Relaxed structures: Sr2RhPt3Si4

One point defect at a time was put into Sr2RhPt3Si4: Pt vacancy (4-fold site); Rh interstitial; Pt interstitial. The perfect cell has 30 atoms. Its lattice was held, and the atoms relaxed.

A neutral Pt vacancy (4-fold site) in Sr2RhPt3Si4 (P-4m2), 30-atom cell, relaxed in r2SCAN:
{"group": "C222", "cell": {"a": 5.968, "b": 17.905, "c": 10.117}, "sites": [["Pt", "4g", 0, 0.1657, 0], ["Pt", "4k", 0.25, 0.25, 0.3819], ["Pt", "8l", 0.2498, 0.4184, 0.6277], ["Rh", "2a", 0, 0, 0], ["Rh", "4g", 0, 0.3291, 0], ["Si", "2c", 0, 0.5, 0.5], ["Si", "2d", 0, 0, 0.5], ["Si", "4h", 0, 0.163, 0.5], ["Si", "4h", 0, 0.3363, 0.5], ["Si", "4k", 0.25, 0.25, 0.1291], ["Si", "8l", 0.2458, 0.4158, 0.8835], ["Sr", "4k", 0.25, 0.25, 0.7427], ["Sr", "8l", 0.248, 0.4174, 0.2471]]}

A neutral Pt vacancy (4-fold site) in Sr2RhPt3Si4 (P-4m2), 30-atom cell, relaxed in PBEsol:
{"group": "C222", "cell": {"a": 5.92, "b": 17.76, "c": 10.084}, "sites": [["Pt", "4g", 0, 0.1656, 0], ["Pt", "4k", 0.25, 0.25, 0.3804], ["Pt", "8l", 0.2494, 0.4185, 0.6296], ["Rh", "2a", 0, 0, 0], ["Rh", "4g", 0, 0.3289, 0], ["Si", "2c", 0, 0.5, 0.5], ["Si", "2d", 0, 0, 0.5], ["Si", "4h", 0, 0.1632, 0.5], ["Si", "4h", 0, 0.3363, 0.5], ["Si", "4k", 0.25, 0.25, 0.1308], ["Si", "8l", 0.243, 0.4166, 0.883], ["Sr", "4k", 0.25, 0.25, 0.7432], ["Sr", "8l", 0.2494, 0.4171, 0.2473]]}

A neutral Rh interstitial in Sr2RhPt3Si4 (P-4m2), 30-atom cell, relaxed in r2SCAN:
31
Lattice="4.2203 4.2203 0 -4.2203 8.4406 0 0 0 10.1173" pbc="T T T"
Pt -2.033 6.344 0.005
Rh 0.069 8.428 0.03
Rh -4.156 8.482 0.039
Pt 2.103 6.368 0.075
Pt -1.984 10.603 0.087
Rh 0.066 4.288 0.178
Si -2.044 8.455 1.245
Si -2.046 4.236 1.346
Si 2.179 4.277 1.347
Sr 0.102 10.491 2.476
Sr 0.057 2.139 2.58
Sr 0.019 6.355 2.58
Pt -2.012 8.426 3.692
Pt 2.168 4.194 3.786
Pt -2.084 4.272 3.878
Si 0.124 12.4 4.869
Si 1.998 6.345 4.963
Si -1.866 10.523 4.985
Si 0.073 4.319 5.103
Si -2.081 6.395 5.074
Si -0.017 8.45 5.069
Pt 0.075 1.928 5.699
Pt -0.019 6.375 6.343
Pt 0.078 10.549 6.396
Rh 0.19 3.844 7.523
Sr 2.671 4.474 7.539
Sr 1.849 8.425 7.598
Sr -2.105 8.563 7.583
Si 0.03 6.134 8.781
Si 0.083 10.584 8.899
Si 0.073 2.241 9.185

A neutral Rh interstitial in Sr2RhPt3Si4 (P-4m2), 30-atom cell, relaxed in PBEsol:
31
Lattice="4.186 4.186 0 -4.186 8.3721 0 0 0 10.0842" pbc="T T T"
Pt -2.02 6.288 0.009
Rh -4.121 8.406 0.037
Rh 0.067 8.353 0.026
Pt 2.09 6.313 0.073
Pt -1.968 10.515 0.085
Rh 0.066 4.25 0.176
Si -2.028 8.384 1.256
Si -2.034 4.201 1.355
Si 2.167 4.237 1.358
Sr 0.098 10.411 2.475
Sr 0.056 2.116 2.571
Sr 0.024 6.298 2.572
Pt -1.989 8.357 3.673
Pt -2.063 4.237 3.841
Pt 2.141 4.16 3.775
Si -4.063 8.129 4.845
Si 1.986 6.298 4.949
Si -0.005 8.387 5.048
Si -1.867 10.433 4.97
Si 0.062 4.279 5.085
Si -2.06 6.337 5.053
Pt 0.066 1.92 5.724
Pt -0.019 6.331 6.328
Pt 0.079 10.467 6.374
Rh 0.191 3.842 7.505
Sr 2.655 4.427 7.514
Sr 1.828 8.358 7.576
Sr -2.083 8.487 7.553
Si 0.028 6.1 8.752
Si 0.08 10.493 8.853
Si 0.076 2.208 9.122

A neutral Pt interstitial in Sr2RhPt3Si4 (P-4m2), 30-atom cell, relaxed in r2SCAN (doubtful: the result may have an error that comes from the set-up or the analysis):
31
Lattice="4.2203 4.2203 0 -4.2203 8.4406 0 0 0 10.1173" pbc="T T T"
Rh -4.203 8.44 0.025
Rh -0.037 4.213 0.109
Pt -2.144 6.327 0.148
Pt 2.092 6.41 0.052
Rh -0.062 8.437 0.114
Pt -2.122 10.473 0.079
Si 2.145 4.248 1.017
Si 2.093 8.441 1.387
Si -2.309 8.395 1.47
Sr 0.257 2.634 2.744
Sr 0.055 6.266 2.704
Sr -0.038 10.185 2.653
Pt 3.653 4.333 2.789
Pt -2.173 8.371 3.897
Pt 2.04 8.433 3.873
Pt 1.829 4.238 4.677
Si -2.138 6.302 5.18
Si -4.178 8.439 5.225
Si -0.091 8.368 5.182
Si 2.027 6.527 5.314
Si -2.156 10.349 5.317
Si -0.369 4.269 5.423
Pt -0.019 10.502 6.408
Pt -0.083 2.096 6.508
Pt -0.097 6.371 6.56
Sr 2.077 4.208 7.715
Sr -2.149 8.384 7.713
Sr 1.97 8.485 7.794
Si -0.007 2.104 8.936
Si -0.035 10.56 8.932
Si -0.047 6.32 9.008

A neutral Pt interstitial in Sr2RhPt3Si4 (P-4m2), 30-atom cell, relaxed in PBEsol (doubtful: the result may have an error that comes from the set-up or the analysis):
31
Lattice="4.186 4.186 0 -4.186 8.3721 0 0 0 10.0842" pbc="T T T"
Rh -4.174 8.372 0.021
Rh -0.048 4.182 0.109
Pt -2.134 6.276 0.146
Pt 2.076 6.356 0.053
Rh -0.066 8.366 0.116
Pt -2.108 10.387 0.081
Si 2.112 4.213 1.039
Si 2.07 8.372 1.396
Si -2.289 8.326 1.473
Sr -0.04 10.092 2.643
Sr 0.247 2.623 2.738
Sr 0.049 6.219 2.698
Pt 3.66 4.299 2.767
Pt -2.149 8.302 3.883
Pt 2.029 8.366 3.857
Pt 1.827 4.201 4.628
Si -2.123 6.251 5.166
Si -0.082 8.308 5.167
Si -4.151 8.359 5.212
Si 2.006 6.466 5.297
Si -2.133 10.27 5.299
Si -0.351 4.236 5.415
Pt -0.016 10.416 6.41
Pt -0.081 2.072 6.485
Pt -0.097 6.326 6.547
Sr 2.053 4.173 7.691
Sr -2.135 8.32 7.684
Sr 1.958 8.413 7.765
Si -0.009 2.092 8.891
Si -0.037 10.47 8.889
Si -0.05 6.269 8.966
